Relaxed structures: TiPt3

The amount of Zr in TiPt3 was varied, by putting it in place of one Ti atom in cells of 32 and 16 atoms. In each cell the atoms and the lattice relaxed.

TiPt3 (Pm-3m), relaxed in HISS:
{"group": "Pm-3m", "cell": {"a": 3.897}, "sites": [["Pt", "3c", 0, 0.5, 0.5], ["Ti", "1a", 0, 0, 0]]}

Zr substituting for Ti in TiPt3 (Pm-3m), 12.5% Zr, relaxed in r2SCAN:
{"group": "Pm-3m", "cell": {"a": 7.869}, "sites": [["Pt", "12i", 0, 0.2532, 0.2532], ["Pt", "12j", 0.2507, 0.2507, 0.5], ["Ti", "1b", 0.5, 0.5, 0.5], ["Ti", "3c", 0, 0.5, 0.5], ["Ti", "3d", 0, 0, 0.5], ["Zr", "1a", 0, 0, 0]]}

Zr substituting for Ti in TiPt3 (Pm-3m), 12.5% Zr, relaxed in PBEsol:
{"group": "Pm-3m", "cell": {"a": 7.825}, "sites": [["Pt", "12i", 0, 0.2531, 0.2531], ["Pt", "12j", 0.2506, 0.2506, 0.5], ["Ti", "1b", 0.5, 0.5, 0.5], ["Ti", "3c", 0, 0.5, 0.5], ["Ti", "3d", 0, 0, 0.5], ["Zr", "1a", 0, 0, 0]]}

Zr substituting for Ti in TiPt3 (Pm-3m), 12.5% Zr, relaxed in r2SCAN+SOC:
{"group": "Pm-3m", "cell": {"a": 7.864}, "sites": [["Pt", "12i", 0, 0.2532, 0.2532], ["Pt", "12j", 0.2506, 0.2506, 0.5], ["Ti", "1b", 0.5, 0.5, 0.5], ["Ti", "3c", 0, 0.5, 0.5], ["Ti", "3d", 0, 0, 0.5], ["Zr", "1a", 0, 0, 0]]}

Zr substituting for Ti in TiPt3 (Pm-3m), 12.5% Zr, relaxed in HSE06:
{"group": "Pm-3m", "cell": {"a": 7.845}, "sites": [["Pt", "12i", 0, 0.2531, 0.2531], ["Pt", "12j", 0.2507, 0.2507, 0.5], ["Ti", "1b", 0.5, 0.5, 0.5], ["Ti", "3c", 0, 0.5, 0.5], ["Ti", "3d", 0, 0, 0.5], ["Zr", "1a", 0, 0, 0]]}

Zr substituting for Ti in TiPt3 (Pm-3m), 12.5% Zr, relaxed in HISS:
{"group": "Pm-3m", "cell": {"a": 7.821}, "sites": [["Pt", "12i", 0, 0.2532, 0.2532], ["Pt", "12j", 0.2507, 0.2507, 0.5], ["Ti", "1b", 0.5, 0.5, 0.5], ["Ti", "3c", 0, 0.5, 0.5], ["Ti", "3d", 0, 0, 0.5], ["Zr", "1a", 0, 0, 0]]}

Zr substituting for Ti in TiPt3 (Pm-3m), 25% Zr, relaxed in r2SCAN:
{"group": "Im-3m", "cell": {"a": 7.895}, "sites": [["Pt", "24h", 0, 0.2525, 0.2525], ["Ti", "6b", 0, 0, 0.5], ["Zr", "2a", 0, 0, 0]]}

Zr substituting for Ti in TiPt3 (Pm-3m), 25% Zr, relaxed in PBEsol:
{"group": "Im-3m", "cell": {"a": 7.85}, "sites": [["Pt", "24h", 0, 0.2524, 0.2524], ["Ti", "6b", 0, 0, 0.5], ["Zr", "2a", 0, 0, 0]]}

Zr substituting for Ti in TiPt3 (Pm-3m), 25% Zr, relaxed in r2SCAN+SOC:
{"group": "Im-3m", "cell": {"a": 7.89}, "sites": [["Pt", "24h", 0, 0.2526, 0.2526], ["Ti", "6b", 0, 0, 0.5], ["Zr", "2a", 0, 0, 0]]}

Zr substituting for Ti in TiPt3 (Pm-3m), 25% Zr, relaxed in HSE06:
{"group": "Im-3m", "cell": {"a": 7.871}, "sites": [["Pt", "24h", 0, 0.2524, 0.2524], ["Ti", "6b", 0, 0, 0.5], ["Zr", "2a", 0, 0, 0]]}

Zr substituting for Ti in TiPt3 (Pm-3m), 25% Zr, relaxed in HISS:
{"group": "Im-3m", "cell": {"a": 7.848}, "sites": [["Pt", "24h", 0, 0.2525, 0.2525], ["Ti", "6b", 0, 0, 0.5], ["Zr", "2a", 0, 0, 0]]}
